Relaxed structures from a DFT study of W on C's site in SiC (F-43m)

They can include metastable forms and reference structures, such as a clean host or a free molecule. Learned potentials proposed many of the starting structures, and made any amorphous part.

A periodic cell (C71Si72W, atomic moments summing to 1.3 μB), relaxed in r2SCAN:
144
Lattice="-8.7134 -6.535 6.535 -8.7134 -6.535 -6.535 8.7134 -6.535 6.535" pbc="T T T"
Si -8.711 -8.704 -4.352
Si -6.397 -6.667 -3.994
C -9.798 -9.801 -3.261
C -5.445 -9.808 -3.254
C -7.636 -7.713 -3.141
C -5.351 -5.429 -3.14
Si -13.059 -10.871 -2.184
Si -8.712 -10.895 -2.17
Si -4.356 -10.893 -2.174
Si -10.882 -8.706 -2.177
Si -8.718 -6.543 -2.155
Si -6.527 -8.771 -2.108
Si -4.297 -6.545 -2.108
C -5.442 -11.978 -1.079
C -11.968 -9.789 -1.09
C -3.275 -9.792 -1.088
C -9.804 -7.624 -1.072
C -5.435 -7.634 -1.063
C -7.627 -9.835 -1.048
C -3.236 -5.445 -1.047
Si -13.018 -13.062 0.008
Si -4.353 -13.068 0.002
Si -10.886 -10.887 -0.002
Si -6.532 -10.903 0.021
Si -2.194 -10.879 -0.006
Si -8.716 -8.719 0.013
Si -4.348 -8.716 0.018
Si -6.537 -6.542 0.01
Si -2.16 -6.533 0.024
Si -4.368 -4.373 0.012
Si -0.006 -4.359 0.004
Si -2.242 -2.236 -0.005
W -15.717 -12.584 0.477
C -5.441 -14.149 1.092
C -11.974 -11.973 1.098
C -7.627 -11.982 1.088
C -3.266 -11.979 1.092
C -9.807 -9.805 1.093
C -5.442 -9.803 1.101
C -1.043 -9.841 1.06
C -7.627 -7.627 1.098
C -3.245 -7.637 1.101
C 1.095 -7.618 1.09
C -5.451 -5.46 1.099
C -1.076 -5.444 1.107
C -3.298 -3.3 1.1
C 1.082 -3.27 1.101
C -1.21 -1.179 1.11
Si 0.164 -11.053 2.021
Si -13.061 -15.253 2.198
Si -8.712 -15.239 2.175
Si -4.355 -15.244 2.176
Si -10.886 -13.072 2.183
Si -6.532 -13.051 2.167
Si -2.194 -13.077 2.192
Si -13.074 -10.891 2.181
Si -8.717 -10.893 2.177
Si -4.349 -10.889 2.183
Si -10.893 -8.711 2.176
Si -6.538 -8.718 2.184
Si -2.136 -8.747 2.168
Si 2.191 -8.691 2.191
Si -4.343 -6.542 2.182
Si 0.012 -6.535 2.186
Si -2.175 -4.357 2.186
Si 2.18 -4.358 2.187
C -7.627 -14.119 3.235
C -1.045 -12.011 3.231
C 1.126 -9.843 3.229
C -9.798 -16.331 3.269
C -5.445 -16.323 3.261
C -11.969 -14.16 3.28
C -3.275 -14.158 3.279
C -9.807 -11.979 3.266
C -5.443 -11.97 3.268
C -11.982 -9.801 3.27
C -7.633 -9.802 3.271
C -3.246 -9.809 3.262
C -9.813 -7.621 3.261
C -5.438 -7.63 3.269
C -1.07 -7.638 3.262
C 3.27 -7.607 3.275
C -3.261 -5.447 3.272
C 1.095 -5.444 3.276
Si -6.526 -15.177 4.3
Si -2.137 -10.904 4.325
Si 0.026 -8.745 4.327
Si -6.543 -6.523 4.312
Si -2.166 -6.543 4.348
Si -8.712 -17.421 4.365
Si -10.883 -15.247 4.365
Si -8.715 -13.059 4.353
Si -4.348 -13.053 4.355
Si -10.894 -10.896 4.359
Si -6.539 -10.889 4.355
Si 2.191 -10.882 4.381
Si -8.734 -8.717 4.355
Si -4.344 -8.719 4.352
Si 4.347 -8.717 4.354
Si 2.184 -6.529 4.366
C -7.638 -16.21 5.358
C -9.804 -14.143 5.447
C -5.435 -14.135 5.438
C -7.627 -11.975 5.446
C -3.245 -11.971 5.435
C -9.813 -9.811 5.449
C -5.438 -9.802 5.441
C -1.071 -9.809 5.432
C -7.638 -7.64 5.427
C -3.257 -7.631 5.438
C 1.095 -7.632 5.437
C 5.43 -7.633 5.438
C -1.09 -5.452 5.445
C -5.421 -5.431 5.424
C 1.095 -11.982 5.454
C 3.27 -9.796 5.464
Si -6.399 -17.064 6.403
Si 8.348 -6.666 6.401
Si -8.719 -15.225 6.528
Si -4.296 -15.179 6.526
Si -6.536 -13.062 6.531
Si -2.159 -13.047 6.538
Si -4.343 -10.889 6.53
Si 0.012 -10.884 6.536
Si -6.543 -8.758 6.546
Si -2.166 -8.722 6.526
Si 2.184 -8.704 6.54
Si 0.003 -6.542 6.529
C -5.352 -16.212 7.643
C -3.235 -14.118 7.627
C -5.451 -11.971 7.612
C -1.076 -11.964 7.627
C -3.262 -9.797 7.623
C 1.095 -9.793 7.626
C -5.421 -7.643 7.637
C -1.09 -7.625 7.618
Si -4.368 -13.058 8.698
Si -0.006 -13.066 8.713
Si -2.175 -10.883 8.712
Si 2.181 -10.883 8.711
C -3.298 -11.969 9.77
C 1.082 -11.968 9.799
Si -2.244 -13.075 10.835
C -1.212 -11.959 11.89

A periodic cell (C71Si72W, charge +1, atomic moments summing to 0.6 μB), relaxed in r2SCAN:
144
Lattice="-8.7134 -6.535 6.535 -8.7134 -6.535 -6.535 8.7134 -6.535 6.535" pbc="T T T"
Si -6.324 -6.669 -3.953
C -9.799 -9.803 -3.26
C -7.634 -7.698 -3.176
C -5.326 -5.408 -3.125
Si -13.071 -10.877 -2.176
Si -8.71 -10.898 -2.171
Si -10.886 -8.709 -2.177
Si -6.524 -8.77 -2.118
Si -4.28 -6.542 -2.095
C -5.44 -11.981 -1.082
C -11.977 -9.798 -1.088
C -7.626 -9.829 -1.058
C -3.279 -9.79 -1.092
C -9.803 -7.626 -1.078
C -5.436 -7.631 -1.069
C -3.227 -5.439 -1.04
Si -13.017 -13.07 0.009
Si -4.354 -13.069 0.003
Si -10.885 -10.889 -0.003
Si -6.53 -10.903 0.015
Si -2.202 -10.872 -0.008
Si -8.714 -8.717 0.009
Si -4.35 -8.716 0.017
Si -0.008 -8.691 -0.005
Si -6.535 -6.539 0.008
Si -2.157 -6.535 0.028
Si -4.363 -4.368 0.014
Si -0.006 -4.365 0.003
Si -2.232 -2.234 -0.007
W -15.788 -12.61 0.545
C -14.142 -14.167 1.103
C -5.441 -14.152 1.093
C -11.976 -11.975 1.096
C -7.625 -11.981 1.087
C -3.263 -11.979 1.089
C -9.805 -9.804 1.089
C -5.444 -9.805 1.097
C -1.054 -9.833 1.063
C -7.626 -7.626 1.093
C -3.249 -7.635 1.1
C 1.094 -7.62 1.089
C -5.449 -5.456 1.097
C -1.078 -5.445 1.111
C -3.29 -3.292 1.104
C 1.086 -3.275 1.096
C -1.171 -1.162 1.104
Si 0.126 -11.013 2.056
Si -13.053 -15.259 2.202
Si -8.712 -15.238 2.17
Si -4.356 -15.244 2.18
Si -10.884 -13.072 2.183
Si -6.532 -13.054 2.168
Si -2.19 -13.072 2.19
Si -13.055 -10.883 2.186
Si -8.717 -10.894 2.174
Si -4.35 -10.889 2.181
Si -10.892 -8.711 2.17
Si -6.538 -8.719 2.178
Si -2.144 -8.74 2.171
Si 2.186 -8.692 2.192
Si -4.347 -6.542 2.18
Si 0.012 -6.536 2.188
Si -2.178 -4.361 2.191
Si 2.182 -4.365 2.184
Si 0.002 -2.191 2.183
C -7.628 -14.126 3.239
C -1.052 -12.007 3.237
C 1.121 -9.836 3.238
C -9.803 -16.326 3.259
C -5.448 -16.331 3.267
C -11.968 -14.157 3.281
C -3.271 -14.159 3.275
C -9.805 -11.978 3.265
C -5.444 -11.972 3.266
C -11.973 -9.796 3.271
C -7.632 -9.802 3.269
C -3.25 -9.808 3.262
C -9.813 -7.62 3.256
C -5.441 -7.632 3.266
C -1.074 -7.636 3.263
C 3.272 -7.611 3.271
C -3.273 -5.45 3.282
C 1.096 -5.446 3.275
C 3.268 -3.273 3.275
Si -6.53 -15.187 4.304
Si -2.145 -10.898 4.332
Si -8.737 -8.722 4.344
Si -4.344 -8.718 4.349
Si 0.021 -8.737 4.334
Si -6.544 -6.532 4.306
Si -10.883 -15.247 4.363
Si -8.716 -13.061 4.352
Si -4.349 -13.056 4.353
Si -0.006 -13.073 4.376
Si -10.889 -10.896 4.359
Si -6.54 -10.893 4.351
Si 2.191 -10.873 4.388
Si 4.349 -8.715 4.354
Si -2.166 -6.544 4.353
Si 2.184 -6.532 4.364
Si 4.355 -4.359 4.358
C -7.642 -16.235 5.369
C -9.804 -14.145 5.447
C -5.439 -14.142 5.436
C -7.629 -11.977 5.443
C -3.25 -11.972 5.434
C -9.807 -9.809 5.448
C -5.439 -9.803 5.437
C -1.073 -9.807 5.435
C -7.638 -7.63 5.43
C -3.259 -7.632 5.44
C 1.095 -7.63 5.439
C 5.437 -7.63 5.438
C -1.089 -5.451 5.445
C 1.096 -11.982 5.45
C 3.275 -9.792 5.466
C -5.455 -5.464 5.457
Si 8.316 -6.666 6.326
Si -6.417 -17.101 6.416
Si -4.306 -15.189 6.525
Si -6.539 -13.064 6.528
Si -2.163 -13.051 6.533
Si -4.346 -10.892 6.528
Si 0.01 -10.884 6.535
Si -6.537 -8.768 6.539
Si -2.165 -8.72 6.527
Si 2.183 -8.703 6.541
Si 0.004 -6.54 6.529
C -5.367 -16.239 7.643
C -3.243 -14.126 7.622
C -5.454 -11.974 7.607
C -1.08 -11.967 7.623
C -3.266 -9.795 7.619
C 1.095 -9.795 7.624
C -1.09 -7.622 7.617
Si -4.373 -13.061 8.691
Si -0.006 -13.068 8.705
Si -2.178 -10.884 8.706
Si 2.179 -10.884 8.708
C -3.306 -11.968 9.76
C 1.082 -11.972 9.798
Si -2.256 -13.073 10.816
Si -0.005 -10.879 10.878
C -1.227 -11.94 11.863

A periodic cell (C71Si72W, charge +3, atomic moments summing to 0.7 μB), relaxed in r2SCAN:
144
Lattice="-8.7134 -6.535 6.535 -8.7134 -6.535 -6.535 8.7134 -6.535 6.535" pbc="T T T"
C -9.771 -7.591 -5.417
Si -6.395 -6.937 -4.213
C -5.462 -5.437 -3.279
C -7.658 -7.716 -3.186
Si -10.89 -8.712 -2.181
Si -4.341 -6.572 -2.158
Si -6.53 -8.778 -2.114
Si -8.726 -6.546 -2.145
C -11.978 -9.806 -1.091
C -7.634 -9.832 -1.061
C -3.28 -9.8 -1.096
C -9.81 -7.632 -1.079
C -5.454 -7.628 -1.083
C -3.28 -5.436 -1.101
Si -8.722 -13.067 0.004
Si -10.877 -10.886 -0.002
Si -6.537 -10.907 0.014
Si -2.211 -10.89 -0.017
Si -8.715 -8.721 0.012
Si -4.363 -8.718 0.006
Si -0.013 -8.68 -0.01
Si -6.536 -6.543 0.02
Si -2.186 -6.529 -0.006
Si -4.35 -4.351 0.011
Si -2.156 -2.158 0.005
Si 0.079 -12.991 0.079
C -11.971 -11.987 1.085
C -7.63 -11.982 1.09
C -3.269 -11.979 1.092
C -9.806 -9.801 1.099
C -5.448 -9.808 1.089
C -1.184 -9.721 1.058
C -7.624 -7.63 1.093
C -3.297 -7.598 1.079
C 1.078 -7.61 1.083
C -5.453 -5.433 1.088
C -1.091 -5.443 1.075
C -3.255 -3.255 1.085
C 1.089 -3.269 1.095
W 1.749 -11.32 1.755
Si -10.877 -13.074 2.185
Si -6.537 -13.057 2.165
Si -2.211 -13.089 2.181
Si -12.975 -10.89 2.181
Si -8.712 -10.887 2.186
Si -4.364 -10.892 2.18
Si -10.878 -8.704 2.186
Si -6.536 -8.722 2.177
Si -2.245 -8.652 2.189
Si 2.175 -8.616 2.179
Si -8.709 -6.541 2.18
Si -4.372 -6.523 2.172
Si -0.013 -6.517 2.178
Si -2.17 -4.356 2.163
Si 2.172 -4.363 2.185
Si -0.02 -2.209 2.183
Si -0.406 -10.748 2.323
C -7.635 -14.132 3.24
C -3.247 -5.451 3.238
C -11.979 -14.163 3.266
C -3.28 -14.168 3.272
C -9.806 -11.973 3.271
C -5.447 -11.983 3.263
C -1.184 -12.013 3.35
C -11.973 -9.789 3.282
C -7.623 -9.795 3.277
C -3.278 -9.797 3.274
C 1.095 -9.816 3.255
C -9.793 -7.617 3.282
C -5.446 -7.629 3.257
C -1.097 -7.619 3.263
C 3.274 -7.615 3.282
C 1.081 -5.446 3.271
C -1.099 -3.279 3.272
C 3.268 -3.279 3.276
Si -6.531 -15.186 4.292
Si -6.535 -10.895 4.35
Si -6.536 -6.553 4.326
Si -4.299 -4.344 4.294
Si -10.891 -15.253 4.36
Si -8.714 -13.059 4.351
Si -4.363 -13.066 4.353
Si -10.877 -10.886 4.367
Si -2.246 -10.883 4.42
Si -8.704 -8.698 4.374
Si -4.37 -8.712 4.36
Si -0.042 -8.696 4.376
Si 4.367 -8.701 4.37
Si -2.18 -6.528 4.359
Si 2.168 -6.525 4.366
Si -0.007 -4.363 4.364
Si 4.356 -4.37 4.362
Si 2.175 -10.891 4.456
C -7.659 -16.257 5.354
C -9.81 -14.15 5.439
C -5.455 -14.155 5.442
C -7.624 -11.978 5.442
C -5.446 -9.814 5.442
C -3.265 -7.629 5.442
C 1.082 -7.633 5.438
C -5.369 -5.476 5.354
C -1.095 -5.448 5.448
C -9.771 -18.488 5.479
C -3.297 -11.993 5.473
C 1.079 -11.989 5.461
C -9.793 -9.79 5.455
C -1.097 -9.808 5.453
C 3.275 -9.788 5.456
C -7.597 -7.593 5.479
C 5.458 -7.616 5.455
C 3.264 -5.451 5.45
Si -6.397 -17.285 6.135
Si -4.342 -15.23 6.5
Si -6.536 -13.053 6.528
Si -2.186 -13.077 6.542
Si -8.709 -10.891 6.531
Si -4.372 -10.899 6.548
Si -6.536 -8.745 6.519
Si -2.18 -8.712 6.543
Si 2.168 -8.705 6.547
Si -4.329 -6.544 6.527
Si 4.355 -6.535 6.536
Si -0.014 -10.894 6.554
C -5.463 -16.352 7.636
C -3.281 -14.173 7.635
C -5.453 -11.984 7.637
C -1.091 -11.997 7.629
C -3.247 -9.833 7.619
C 1.08 -9.8 7.624
C -5.368 -7.716 7.595
C -1.095 -7.623 7.623
C 3.265 -7.621 7.62
Si -4.349 -13.06 8.721
Si -2.171 -10.909 8.715
Si 2.171 -10.886 8.709
Si -4.299 -8.778 8.728
Si -0.007 -8.708 8.708
Si 4.356 -8.71 8.701
C -3.254 -11.986 9.817
C 1.089 -11.978 9.802
C -1.1 -9.799 9.793
C 3.269 -9.797 9.793
Si -2.157 -13.066 10.913
Si -0.02 -10.889 10.861

A periodic cell (C71Si72W, charge +4), relaxed in r2SCAN:
144
Lattice="-8.7134 -6.535 6.535 -8.7134 -6.535 -6.535 8.7134 -6.535 6.535" pbc="T T T"
C -9.78 -7.602 -5.414
Si -6.5 -6.894 -4.318
C -5.441 -5.429 -3.261
C -7.655 -7.711 -3.204
Si -10.89 -8.716 -2.183
Si -8.729 -6.55 -2.157
Si -6.531 -8.775 -2.13
Si -4.327 -6.594 -2.146
C -5.449 -11.982 -1.081
C -11.98 -9.814 -1.093
C -7.632 -9.829 -1.068
C -3.283 -9.8 -1.101
C -9.809 -7.633 -1.083
C -5.458 -7.632 -1.087
C -3.279 -5.439 -1.101
Si -8.721 -13.068 0.004
Si -4.364 -13.068 0.005
Si -10.869 -10.889 -0.01
Si -6.539 -10.903 0.015
Si -2.225 -10.888 -0.018
Si -8.712 -8.723 0.006
Si -4.365 -8.722 0.007
Si -6.534 -6.551 0.025
Si -2.184 -6.537 -0.003
Si -4.34 -4.358 0.025
Si -2.168 -2.174 0.002
C -5.448 -14.154 1.091
C -11.96 -11.995 1.079
C -7.631 -11.984 1.09
C -3.273 -11.98 1.092
C -9.806 -9.802 1.095
C -5.449 -9.808 1.089
C -1.177 -9.743 1.061
C -7.626 -7.633 1.092
C -3.292 -7.607 1.078
C 1.075 -7.605 1.078
C -5.451 -5.439 1.088
C -1.094 -5.445 1.075
C -3.253 -3.259 1.093
C 1.088 -3.275 1.093
W 1.933 -11.135 1.94
Si -10.868 -13.085 2.184
Si -6.539 -13.059 2.171
Si -2.225 -13.091 2.185
Si -12.891 -10.882 2.192
Si -8.712 -10.891 2.182
Si -4.369 -10.891 2.181
Si -0.362 -10.858 2.215
Si -10.865 -8.697 2.179
Si -6.537 -8.724 2.175
Si -2.24 -8.671 2.187
Si 2.189 -8.535 2.191
Si -8.708 -6.54 2.176
Si -4.368 -6.531 2.172
Si -0.019 -6.514 2.179
Si -2.172 -4.363 2.17
Si 2.173 -4.366 2.184
Si -0.02 -2.224 2.185
C -7.632 -14.141 3.245
C -3.254 -5.455 3.243
C -11.981 -14.167 3.259
C -3.283 -14.174 3.273
C -9.805 -11.979 3.27
C -5.449 -11.984 3.264
C -1.178 -12.012 3.331
C -11.95 -9.776 3.296
C -7.623 -9.799 3.273
C -3.278 -9.802 3.272
C 1.106 -9.798 3.275
C -9.791 -7.615 3.279
C -5.446 -7.635 3.256
C -1.099 -7.625 3.257
C 3.292 -7.594 3.298
C 1.081 -5.449 3.27
C -1.1 -3.283 3.273
C 3.267 -3.281 3.272
Si -6.532 -15.205 4.298
Si -6.537 -10.898 4.347
Si -6.534 -6.556 4.314
Si -4.315 -4.35 4.3
Si -10.89 -15.255 4.357
Si -8.712 -13.067 4.351
Si -4.366 -13.067 4.351
Si -10.865 -10.894 4.375
Si -2.241 -10.886 4.403
Si -8.711 -8.714 4.36
Si -4.368 -8.717 4.356
Si -0.063 -8.685 4.388
Si 4.378 -8.693 4.38
Si -2.184 -6.531 4.356
Si 2.166 -6.513 4.377
Si -0.005 -4.365 4.364
Si 4.351 -4.369 4.359
Si 2.188 -10.881 4.538
C -7.655 -16.278 5.361
C -9.809 -14.156 5.44
C -5.459 -14.161 5.441
C -7.626 -11.98 5.439
C -5.447 -9.817 5.437
C -1.099 -9.815 5.449
C -3.267 -7.631 5.441
C 1.086 -7.637 5.437
C -5.387 -5.476 5.361
C -1.093 -5.454 5.443
C -9.779 -18.487 5.471
C -3.293 -11.995 5.466
C 1.075 -11.995 5.469
C -9.791 -9.795 5.458
C 3.292 -9.775 5.479
C -7.597 -7.605 5.47
C 5.461 -7.613 5.461
Si -6.5 -17.391 6.179
Si -8.729 -15.229 6.522
Si -4.328 -15.22 6.478
Si -2.184 -13.075 6.536
Si -6.535 -13.049 6.52
Si -8.708 -10.898 6.533
Si -4.369 -10.9 6.542
Si -6.533 -8.761 6.518
Si -2.184 -8.716 6.542
Si -8.728 -6.553 6.52
Si -4.339 -6.55 6.523
Si -0.02 -10.894 6.559
Si 2.167 -8.697 6.562
C -5.441 -16.334 7.646
C -3.28 -14.174 7.634
C -5.451 -11.986 7.632
C -1.095 -11.997 7.629
C -3.254 -9.829 7.618
C 1.08 -9.804 7.624
C -5.387 -7.711 7.597
C -1.091 -7.63 7.619
Si -4.34 -13.048 8.716
Si -2.174 -10.903 8.71
Si 2.173 -10.889 8.708
Si -4.316 -8.774 8.723
Si -0.005 -8.71 8.709
Si 4.35 -8.715 8.705
C -3.252 -11.98 9.815
C 1.088 -11.981 9.799
C -1.101 -9.8 9.79
C 3.267 -9.802 9.793
Si -0.02 -10.888 10.848
Si -2.168 -13.071 10.9

A periodic cell (C35Si36W, charge +2), relaxed in r2SCAN:
72
Lattice="0 -4.3567 8.7134 8.7134 0 4.3567 -4.3567 8.7134 0" pbc="T T T"
C -1.064 3.247 1.069
Si 0.081 2.091 2.092
Si -2.16 4.329 2.179
Si 2.172 4.38 2.191
Si -0.002 6.518 2.194
Si 2.366 -0.187 2.572
C 1.108 3.244 3.232
C -1.06 1.075 3.253
C -1.088 5.428 3.27
C 3.259 5.452 3.28
C 1.086 7.616 3.266
C 1.057 -1.173 3.365
C 3.352 1.125 3.356
Si 3.957 8.53 4.172
Si -2.153 2.187 4.342
Si 0.003 4.322 4.336
Si -0.015 0.009 4.378
Si 4.421 -0.001 4.411
Si 2.182 2.214 4.365
Si 6.517 2.204 4.362
Si 4.348 4.359 4.365
Si -2.17 6.47 4.408
Si 2.124 6.476 4.361
C 3.273 -1.092 5.446
C 1.086 1.122 5.42
C -1.082 3.263 5.442
C 5.474 1.098 5.475
C 3.269 3.279 5.456
C -3.286 5.421 5.471
C 1.06 5.417 5.454
C 5.447 5.431 5.461
C 3.183 7.543 5.487
Si -0.014 -2.17 6.516
Si 4.362 -2.17 6.532
Si 2.187 0.064 6.477
Si -0.001 2.186 6.533
Si 4.365 2.194 6.54
Si -2.187 4.341 6.494
Si 2.177 4.355 6.542
Si 6.532 0.005 6.565
Si 4.355 6.501 6.551
C 1.057 -0.995 7.538
C 5.436 -1.091 7.633
C -1.094 1.1 7.621
C 3.272 1.1 7.617
C 1.085 3.265 7.624
C 5.455 3.267 7.626
C -1.117 5.435 7.636
C 3.258 5.439 7.636
C -3.264 3.272 7.65
Si 2.352 -1.793 8.532
Si 6.535 -2.17 8.712
Si -0.017 0.02 8.713
Si 4.408 0.065 8.712
Si -2.19 2.12 8.725
Si 2.175 2.176 8.709
Si 4.351 4.344 8.708
Si 0.036 4.36 8.706
W 1.629 -3.816 9.263
C 5.417 -3.252 9.783
C 7.608 -1.081 9.807
C 3.34 -0.989 9.829
C 1.079 1.097 9.799
C 5.47 1.132 9.81
C -1.105 3.276 9.797
C 3.257 3.265 9.798
Si 2.122 4.35 10.834
Si 4.373 -2.158 10.896
Si 6.529 0.012 10.896
Si 4.34 2.178 10.884
C 7.523 -3.233 11.9
C 5.439 -1.069 11.985

A periodic cell (C35Si36W, charge +4), relaxed in HSE06:
72
Lattice="0 -4.3567 8.7134 8.7134 0 4.3567 -4.3567 8.7134 0" pbc="T T T"
C -1.179 3.331 1.058
W 1.936 1.936 1.939
Si 2.215 -0.366 2.222
Si -0.369 2.216 2.212
Si -2.234 4.394 2.19
Si 0.034 6.498 2.186
C 1.108 3.27 3.249
C 1.052 -1.177 3.329
C -1.186 1.058 3.322
C 3.263 1.098 3.256
C -1.092 5.438 3.262
C 3.293 5.479 3.289
C 1.102 7.618 3.259
Si 6.51 2.178 4.347
Si 4.378 -0.055 4.367
Si -0.018 -0.008 4.362
Si -0.05 4.369 4.376
Si 4.362 4.369 4.367
Si -2.183 6.483 4.399
Si 2.192 6.553 4.363
Si 2.19 2.199 4.513
C 3.261 -1.099 5.435
C 1.071 1.097 5.436
C 5.423 1.089 5.426
C -1.094 3.246 5.442
C 1.118 5.426 5.407
C 5.424 5.463 5.444
C 3.288 3.288 5.467
C -3.278 5.418 5.461
C 3.284 7.654 5.471
Si -0.024 -2.18 6.494
Si 2.185 0.027 6.495
Si 6.494 -0.014 6.529
Si -0.01 2.18 6.547
Si 4.367 2.18 6.546
Si -2.18 4.332 6.513
Si 2.174 4.362 6.547
Si 0.034 6.526 6.484
Si 4.325 6.505 6.542
C 1.054 -1.038 7.531
C -1.025 5.406 7.543
C 5.435 -1.109 7.616
C -1.091 1.08 7.611
C 3.257 1.089 7.612
C 1.091 3.263 7.615
C 5.435 3.269 7.63
C 3.253 5.436 7.625
C -3.241 3.285 7.654
Si 2.213 -2.147 8.348
Si 6.545 -2.181 8.695
Si -0.009 0.006 8.696
Si 4.371 0.019 8.657
Si -2.177 2.141 8.698
Si 2.187 2.193 8.699
Si 6.477 2.181 8.745
Si 0.024 4.341 8.707
Si 4.343 4.351 8.715
C 5.477 -3.285 9.796
C 3.262 -1.106 9.807
C 7.605 -1.09 9.787
C 1.098 1.086 9.778
C 5.406 1.071 9.827
C -1.029 3.182 9.772
C 3.271 3.262 9.807
Si 4.524 -2.175 10.89
Si 6.542 0.005 10.88
Si 2.204 0.165 10.893
Si 4.362 2.201 10.898
Si 2.207 4.341 10.898
C 7.645 -3.245 12.003
C 5.455 -1.066 11.988
Si 4.347 4.349 13.06

A periodic cell (C35Si36W, charge +3, net moment 1 μB), relaxed in HSE06:
72
Lattice="0 -4.3567 8.7134 8.7134 0 4.3567 -4.3567 8.7134 0" pbc="T T T"
Si 0.073 0.08 0.079
C -1.184 3.348 1.052
W 1.757 1.747 1.758
Si -2.242 4.415 2.185
Si 0.063 6.488 2.185
Si 2.32 -0.409 2.323
Si -0.408 2.321 2.313
C 3.243 1.092 3.235
C 1.104 3.249 3.221
C 1.049 -1.182 3.347
C -1.192 1.055 3.337
C -1.088 5.445 3.266
C 3.28 5.463 3.279
C 1.102 7.626 3.267
Si 6.509 2.177 4.341
Si -0.019 -0.007 4.374
Si 4.367 -0.026 4.355
Si 2.18 2.192 4.427
Si -0.02 4.356 4.356
Si 4.355 4.364 4.358
Si -2.18 6.476 4.419
Si 2.209 6.562 4.359
C 3.268 -1.094 5.441
C 1.072 1.107 5.417
C 5.427 1.091 5.432
C -1.09 3.254 5.433
C 3.278 3.272 5.446
C 1.128 5.428 5.396
C 5.415 5.474 5.442
C -3.276 5.414 5.474
C 3.286 7.664 5.471
Si -0.026 -2.183 6.51
Si 6.498 -0.013 6.531
Si 2.184 0.054 6.481
Si -0.009 2.181 6.537
Si 4.36 2.181 6.538
Si -2.177 4.326 6.527
Si 2.179 4.351 6.532
Si 0.057 6.525 6.474
Si 4.317 6.52 6.54
C 1.053 -1.018 7.526
C -1.005 5.402 7.538
C 5.43 -1.104 7.622
C -1.096 1.081 7.605
C 3.264 1.089 7.616
C 1.096 3.257 7.613
C 5.439 3.272 7.627
C 3.253 5.432 7.624
C -3.245 3.294 7.664
Si 2.321 -2.041 8.306
Si 6.537 -2.185 8.701
Si -0.008 0.022 8.696
Si 4.354 0.003 8.686
Si -2.18 2.152 8.696
Si 2.192 2.189 8.706
Si 0.041 4.341 8.71
Si 4.344 4.353 8.719
Si 6.464 2.178 8.766
C 5.472 -3.285 9.804
C 3.244 -1.131 9.808
C 7.603 -1.094 9.793
C 1.111 1.071 9.78
C 5.394 1.074 9.838
C -1.009 3.175 9.769
C 3.272 3.267 9.813
Si 4.45 -2.189 10.881
Si 6.527 -0.004 10.884
Si 2.199 0.085 10.885
Si 4.356 2.207 10.919
Si 2.215 4.354 10.914
C 7.652 -3.244 12.016
C 5.435 -1.081 11.981

A periodic cell (C35Si36W, charge +2), relaxed in HSE06:
72
Lattice="0 -4.3567 8.7134 8.7134 0 4.3567 -4.3567 8.7134 0" pbc="T T T"
Si 0.076 0.083 0.084
C -1.183 3.352 1.056
W 1.64 1.628 1.637
Si -2.24 4.42 2.183
Si 0.068 6.485 2.184
Si 2.364 -0.395 2.365
Si -0.384 2.36 2.352
C 3.25 1.093 3.242
C 1.105 3.255 3.228
C -1.19 1.062 3.34
C -1.087 5.447 3.271
C 3.274 5.457 3.273
C 1.102 7.626 3.27
C 1.053 -1.181 3.352
Si 6.512 2.18 4.343
Si -0.016 -0.002 4.373
Si 4.365 -0.013 4.354
Si 2.177 2.191 4.388
Si -0.006 4.352 4.352
Si 4.352 4.364 4.355
Si -2.18 6.478 4.424
Si 2.211 6.557 4.358
C 3.272 -1.092 5.444
C 1.076 1.112 5.412
C 5.433 1.092 5.437
C -1.091 3.258 5.434
C 3.275 3.268 5.44
C 1.128 5.431 5.4
C 5.413 5.478 5.443
C -3.275 5.414 5.479
C 3.276 7.655 5.468
Si -0.023 -2.182 6.518
Si 6.506 -0.008 6.533
Si 2.183 0.058 6.479
Si -0.008 2.18 6.533
Si 4.36 2.184 6.534
Si -2.177 4.327 6.535
Si 2.182 4.349 6.529
Si 0.062 6.525 6.476
Si 4.319 6.528 6.541
C 1.058 -1.013 7.527
C -1.003 5.405 7.537
C 5.433 -1.1 7.622
C -1.096 1.082 7.606
C 3.268 1.091 7.615
C 1.096 3.256 7.613
C 5.439 3.274 7.628
C 3.254 5.433 7.626
C -3.251 3.284 7.656
Si 2.362 -2.001 8.326
Si 6.534 -2.184 8.704
Si -0.005 0.02 8.7
Si 4.352 0.001 8.698
Si -2.181 2.159 8.698
Si 2.192 2.185 8.708
Si 0.038 4.344 8.711
Si 4.344 4.354 8.721
Si 6.466 2.178 8.77
C 5.464 -3.282 9.804
C 3.252 -1.124 9.808
C 7.605 -1.094 9.795
C 1.115 1.065 9.783
C 5.398 1.079 9.837
C -1.004 3.173 9.771
C 3.27 3.267 9.813
Si 4.414 -2.191 10.879
Si 2.198 0.049 10.884
Si 6.524 -0.005 10.887
Si 4.354 2.201 10.921
Si 2.208 4.358 10.911
C 7.643 -3.247 12.009
C 5.431 -1.085 11.978
